Relaxed structures: MgZnSn2O6

A uniaxial stress strained MgZnSn2O6 along [010]. Positive strain is tensile. Indices refer to the conventional cell of the ordered crystal (Pm). On the hexagonal axes of the simpler crystal in which Mg and Zn aren't told apart, [010] is of the type <11-20>. The atoms and the rest of the lattice relaxed, so that the only stress is the imposed one.

MgZnSn2O6 (Pm), relaxed in PBEsol (VASP):
{"group": "Pm", "cell": {"a": 7.05, "b": 3.417, "c": 9.813, "beta": 92.73}, "sites": [["Mg", "1a", 0.3811, 0, 0.3063], ["Mg", "1b", 0.636, 0.5, 0.5585], ["O", "1a", 0.0959, 0, 0.9531], ["O", "1a", 0.1277, 0, 0.687], ["O", "1a", 0.1488, 0, 0.4239], ["O", "1a", 0.5956, 0, 0.4515], ["O", "1a", 0.6193, 0, 0.1892], ["O", "1a", 0.6473, 0, 0.9276], ["O", "1b", 0.3436, 0.5, 0.2004], ["O", "1b", 0.3734, 0.5, 0.935], ["O", "1b", 0.4026, 0.5, 0.6732], ["O", "1b", 0.8488, 0.5, 0.7042], ["O", "1b", 0.8735, 0.5, 0.4415], ["O", "1b", 0.8937, 0.5, 0.1785], ["Sn", "1a", 0.3603, 0, 0.8199], ["Sn", "1a", 0.8537, 0, 0.3234], ["Sn", "1b", 0.1107, 0.5, 0.571], ["Sn", "1b", 0.6037, 0.5, 0.0721], ["Zn", "1a", 0.8814, 0, 0.8115], ["Zn", "1b", 0.127, 0.5, 0.0601]]}

MgZnSn2O6 (Pm), +0.5% uniaxial strain along [010], relaxed in PBEsol (VASP):
{"group": "Pm", "cell": {"a": 7.032, "b": 3.434, "c": 9.796, "beta": 92.86}, "sites": [["Mg", "1a", 0.3811, 0, 0.3063], ["Mg", "1b", 0.6358, 0.5, 0.5585], ["O", "1a", 0.0968, 0, 0.9535], ["O", "1a", 0.1273, 0, 0.6866], ["O", "1a", 0.148, 0, 0.4232], ["O", "1a", 0.5961, 0, 0.4521], ["O", "1a", 0.6194, 0, 0.1889], ["O", "1a", 0.6469, 0, 0.9271], ["O", "1b", 0.3443, 0.5, 0.201], ["O", "1b", 0.3735, 0.5, 0.9348], ["O", "1b", 0.4016, 0.5, 0.6727], ["O", "1b", 0.8493, 0.5, 0.7047], ["O", "1b", 0.8732, 0.5, 0.4411], ["O", "1b", 0.8933, 0.5, 0.1779], ["Sn", "1a", 0.3601, 0, 0.8204], ["Sn", "1a", 0.8541, 0, 0.3238], ["Sn", "1b", 0.1106, 0.5, 0.5714], ["Sn", "1b", 0.6041, 0.5, 0.0725], ["Zn", "1a", 0.8812, 0, 0.8114], ["Zn", "1b", 0.1272, 0.5, 0.0601]]}

MgZnSn2O6 (Pm), +1% uniaxial strain along [010], relaxed in PBEsol (VASP):
{"group": "Pm", "cell": {"a": 7.017, "b": 3.451, "c": 9.78, "beta": 92.97}, "sites": [["Mg", "1a", 0.3811, 0, 0.3062], ["Mg", "1b", 0.6356, 0.5, 0.5584], ["O", "1a", 0.0976, 0, 0.954], ["O", "1a", 0.127, 0, 0.6862], ["O", "1a", 0.1473, 0, 0.4226], ["O", "1a", 0.5966, 0, 0.4527], ["O", "1a", 0.6194, 0, 0.1886], ["O", "1a", 0.6465, 0, 0.9266], ["O", "1b", 0.3451, 0.5, 0.2016], ["O", "1b", 0.3735, 0.5, 0.9346], ["O", "1b", 0.4008, 0.5, 0.6723], ["O", "1b", 0.8499, 0.5, 0.7051], ["O", "1b", 0.8729, 0.5, 0.4407], ["O", "1b", 0.893, 0.5, 0.1773], ["Sn", "1a", 0.3599, 0, 0.8209], ["Sn", "1a", 0.8543, 0, 0.3241], ["Sn", "1b", 0.1105, 0.5, 0.5719], ["Sn", "1b", 0.6044, 0.5, 0.0729], ["Zn", "1a", 0.8812, 0, 0.8113], ["Zn", "1b", 0.1273, 0.5, 0.0601]]}

MgZnSn2O6 (Pm), +1.5% uniaxial strain along [010], relaxed in PBEsol (VASP):
{"group": "Pm", "cell": {"a": 7.001, "b": 3.468, "c": 9.764, "beta": 93.07}, "sites": [["Mg", "1a", 0.3811, 0, 0.3062], ["Mg", "1b", 0.6354, 0.5, 0.5584], ["O", "1a", 0.0985, 0, 0.9544], ["O", "1a", 0.1267, 0, 0.6859], ["O", "1a", 0.1466, 0, 0.4221], ["O", "1a", 0.5971, 0, 0.4532], ["O", "1a", 0.6195, 0, 0.1883], ["O", "1a", 0.6461, 0, 0.9261], ["O", "1b", 0.3459, 0.5, 0.2021], ["O", "1b", 0.3735, 0.5, 0.9343], ["O", "1b", 0.4001, 0.5, 0.6719], ["O", "1b", 0.8505, 0.5, 0.7055], ["O", "1b", 0.8727, 0.5, 0.4403], ["O", "1b", 0.8927, 0.5, 0.1766], ["Sn", "1a", 0.3597, 0, 0.8214], ["Sn", "1a", 0.8545, 0, 0.3244], ["Sn", "1b", 0.1102, 0.5, 0.5723], ["Sn", "1b", 0.6046, 0.5, 0.0732], ["Zn", "1a", 0.8811, 0, 0.8113], ["Zn", "1b", 0.1274, 0.5, 0.0601]]}

MgZnSn2O6 (Pm), +1.5% uniaxial strain along [010], other dimensions held, relaxed in PBEsol (VASP):
{"group": "Pm", "cell": {"a": 7.05, "b": 3.468, "c": 9.813, "beta": 92.73}, "sites": [["Mg", "1a", 0.3814, 0, 0.3063], ["Mg", "1b", 0.6358, 0.5, 0.5586], ["O", "1a", 0.0982, 0, 0.9539], ["O", "1a", 0.1272, 0, 0.6863], ["O", "1a", 0.1465, 0, 0.4228], ["O", "1a", 0.5972, 0, 0.4524], ["O", "1a", 0.62, 0, 0.1884], ["O", "1a", 0.6459, 0, 0.9263], ["O", "1b", 0.3457, 0.5, 0.2014], ["O", "1b", 0.374, 0.5, 0.9345], ["O", "1b", 0.3999, 0.5, 0.6723], ["O", "1b", 0.8505, 0.5, 0.705], ["O", "1b", 0.8732, 0.5, 0.4405], ["O", "1b", 0.8926, 0.5, 0.1771], ["Sn", "1a", 0.359, 0, 0.8212], ["Sn", "1a", 0.8538, 0, 0.3242], ["Sn", "1b", 0.1094, 0.5, 0.5722], ["Sn", "1b", 0.604, 0.5, 0.0729], ["Zn", "1a", 0.8817, 0, 0.8115], ["Zn", "1b", 0.128, 0.5, 0.0603]]}
